Trigonal Sr3Zn6AsP2Sb3 from first principles

This crystal was built from SrZn2AsSb (P3m1; itself made from SrMg2As2 by substitution) by replacing 66.7% of the As by P in an ordered pattern.

Method
Structure relaxed by PBEsol in the program VASP. Relaxed separately: the machine-learned potential PET-OMAD-S.

Computing times, on virtual CPUs of a shared server
Method | k-points | One run
PBEsol (VASP) | 5×5×5 | 2.9 min on 2 CPUs
PET-OMAD-S | n/a | under 1 s on 1 CPU
One run is the wall time to compute the 15-atom cell from scratch, at fixed geometry with those k-points, plus any analysis of its bands, orbitals and charges, which differs between methods.

The density of states is a broadened average over interpolated bands, and can be 20% or more from the value at the Fermi level itself. The formation energy's elemental references include orthorhombic P.

Structure
The crystal is trigonal, P31m (No. 157), with a = 7.427 Å, c = 7.372 Å. Its sites are Zn 3c (0, 0.3430, 0.640), 1a (0, 0, 0.378), 2b (1/3, 2/3, 0.392); As 1a (0, 0, 0.726); P 2b (1/3, 2/3, 0.728); Sr 3c (0, 0.6654, 0.978); Sb 3c (0, 0.3351, 0.267).

Stability
At 0 K, PET-OMAD-S finds no imaginary vibration at the zone centre.

Properties
Property | Method and value
Formation energy (eV/atom) | PBEsol gives −0.535, PET-OMAD-S gives −0.546
Volume per atom (Å³) | PBEsol gives 23.48, PET-OMAD-S gives 23.36
Bulk modulus (GPa) | PET-OMAD-S gives 54
Density of states within 0.4 eV of E_F (states/eV per atom) | PBEsol gives 0.07

It has no band gap in PBEsol. Local-orbital revPBE in the program SIESTA disagrees on the volume per atom, giving 25.67 Å³.